Crystal record: Lu3Pd6AgAu2 (C2/m)

This crystal was modelled from ScPd2Ag (P4/mmm) by replacing Sc by Lu, then replacing 66.7% of the Ag by Au in an ordered pattern.

How was it computed?
r2SCAN: meta-GGA DFT, gave the structure
HSE06: hybrid DFT, relaxed for itself
PBEsol: plane-wave DFT, relaxed for itself
PET-OMat-S: machine-learned potential, relaxed for itself

Computing times, on virtual CPUs of a shared AMD EPYC server
Method | k-points | One run
r2SCAN | 6×6×5 | 2.4 min on 1 CPU
PBEsol | 6×6×5 | 94 s on 1 CPU
HSE06 | 6×6×5 | 74 s on 12 CPUs
HSE12s | 6×6×5 | 84 s on 12 CPUs
PET-OMat-S | n/a | under 1 s on 1 CPU
One run is the wall time to compute the 12-atom cell from scratch, at fixed geometry with those k-points, plus any analysis of its bands, orbitals and charges, which differs between methods.

HSE06 tends to make a metal's bands too wide and its moments too large, so a GGA is often nearer to measurement. The density of states is a broadened average over interpolated bands, and can be 20% or more from the value at the Fermi level itself.

Where are the atoms?
The crystal is monoclinic, C2/m (No. 12), with a = 9.856 Å, b = 5.899 Å, c = 7.104 Å, β = 92.9°. Its sites are Lu 2a (0, 0, 0), 4i (0.331, 0, 0.336); Pd 4e (1/4, 1/4, 0), 8j (0.082, 0.250, 0.333); Au 4i (0.168, 0, 0.670); Ag 2b (0, 1/2, 0).

What does the calculation predict?
Property | r2SCAN | HSE06 | PBEsol | PET-OMat-S
Formation energy (eV/atom) | −0.868 | −0.967 | −0.843 | −0.876
Volume per atom (Å³) | 17.19 | 17.38 | 16.77 | 17.48
Bulk modulus (GPa) | n/a | n/a | 152 | 129
Density of states within 0.4 eV of E_F (states/eV per atom) | 0.24 | 0.21 | 0.25 | n/a
Shear modulus (GPa) | n/a | n/a | 62 | 52
Debye temperature from elasticity (K) | n/a | n/a | 277 | 255

It has no band gap in r2SCAN. It has none in HSE06 or HSE12s either.

What is known of its stability?
At 0 K, r2SCAN finds no imaginary vibration at the zone centre.